Relaxed structures: TaW4

Biaxial strain was applied to TaW4 in the (001) plane. Positive strain is tensile. Indices refer to the conventional cell of the ordered crystal (C2/m). On the cubic axes of the simpler crystal in which Ta and W aren't told apart, (001) is of the type {433}. The atoms and the rest of the lattice relaxed, so that the only stress is the imposed one.

TaW4 (C2/m), -2.4% biaxial strain in the (001) plane, relaxed in PBEsol (GPAW):
{"group": "C2/m", "cell": {"a": 12.77, "b": 4.378, "c": 2.819, "beta": 97.8}, "sites": [["Ta", "2a", 0, 0, 0], ["W", "4i", 0.1014, 0.5, 0.4037], ["W", "4i", 0.2007, 0, 0.7974]]}

TaW4 (C2/m), -1.2% biaxial strain in the (001) plane, relaxed in PBEsol (GPAW):
{"group": "C2/m", "cell": {"a": 12.927, "b": 4.432, "c": 2.784, "beta": 97.91}, "sites": [["Ta", "2a", 0, 0, 0], ["W", "4i", 0.1015, 0.5, 0.4037], ["W", "4i", 0.2007, 0, 0.7971]]}

TaW4 (C2/m), +1.2% biaxial strain in the (001) plane, relaxed in PBEsol (GPAW):
{"group": "C2/m", "cell": {"a": 13.241, "b": 4.539, "c": 2.727, "beta": 98.17}, "sites": [["Ta", "2a", 0, 0, 0], ["W", "4i", 0.1016, 0.5, 0.404], ["W", "4i", 0.2008, 0, 0.7964]]}

TaW4 (C2/m), +2.4% biaxial strain in the (001) plane, relaxed in PBEsol (GPAW):
{"group": "C2/m", "cell": {"a": 13.398, "b": 4.593, "c": 2.703, "beta": 98.33}, "sites": [["Ta", "2a", 0, 0, 0], ["W", "4i", 0.1016, 0.5, 0.4042], ["W", "4i", 0.2008, 0, 0.796]]}

TaW4 (C2/m), +2.4% biaxial strain in the (001) plane, other dimensions held, relaxed in PBEsol (GPAW):
{"group": "C2/m", "cell": {"a": 13.398, "b": 4.593, "c": 2.756, "beta": 98.22}, "sites": [["Ta", "2a", 0, 0, 0], ["W", "4i", 0.1018, 0.5, 0.4046], ["W", "4i", 0.2009, 0, 0.796]]}
